Relaxed structures: PbBeS2

In PbBeS2 at 1.5 GPa, every Pb atom was replaced by Mg, Cd or Sn. Each began in the structure of PbBeS2, and the atoms and the lattice relaxed at 1.5 GPa within its symmetry.

SnBeS2 (R-3m), at 1.5 GPa, relaxed in r2SCAN (VASP):
{"group": "R-3m", "cell": {"a": 3.56, "c": 19.223}, "sites": [["Be", "3a", 0, 0, 0], ["S", "6c", 0, 0, 0.2704], ["Sn", "3b", 0, 0, 0.5]]}

SnBeS2 (R-3m), at 1.5 GPa, relaxed in PBEsol (GPAW):
{"group": "R-3m", "cell": {"a": 3.496, "c": 19.2}, "sites": [["Be", "3a", 0, 0, 0], ["S", "6c", 0, 0, 0.2712], ["Sn", "3b", 0, 0, 0.5]]}
